Relaxed structures: Cu2Al2Se3Te

In Cu2Al2Se3Te, every Cu atom was replaced by Li or Au. Each began in the structure of Cu2Al2Se3Te, and the atoms and the lattice relaxed within its symmetry.

Cu2Al2Se3Te (C2), relaxed in LDA (GPAW):
{"group": "C2", "cell": {"a": 12.439, "b": 5.615, "c": 5.605, "beta": 116.23}, "sites": [["Al", "4c", 0.1295, 0.524, 0.3912], ["Cu", "4c", 0.1309, 0.9991, 0.8686], ["Se", "2b", 0, 0.7693, 0.5], ["Se", "4c", 0.2498, 0.2634, 0.7529], ["Te", "2a", 0, 0.2502, 0]]}

Cu2Al2Se3Te (C2), relaxed in OFR2 (VASP):
{"group": "C2", "cell": {"a": 12.533, "b": 5.67, "c": 5.67, "beta": 116.28}, "sites": [["Al", "4c", 0.1294, 0.5237, 0.3903], ["Cu", "4c", 0.1309, 0.9993, 0.867], ["Se", "2b", 0, 0.7655, 0.5], ["Se", "4c", 0.25, 0.2644, 0.7496], ["Te", "2a", 0, 0.2522, 0]]}

Au2Al2Se3Te (C2), unstable to distortion according to a learned potential, relaxed in OFR2 (VASP):
{"group": "C2", "cell": {"a": 12.518, "b": 5.999, "c": 6.012, "beta": 117.71}, "sites": [["Al", "4c", 0.1366, 0.5013, 0.3813], ["Au", "4c", 0.1092, 0.0382, 0.7528], ["Se", "2b", 0, 0.6947, 0.5], ["Se", "4c", 0.2311, 0.7865, 0.2557], ["Te", "2a", 0, 0.246, 0]]}
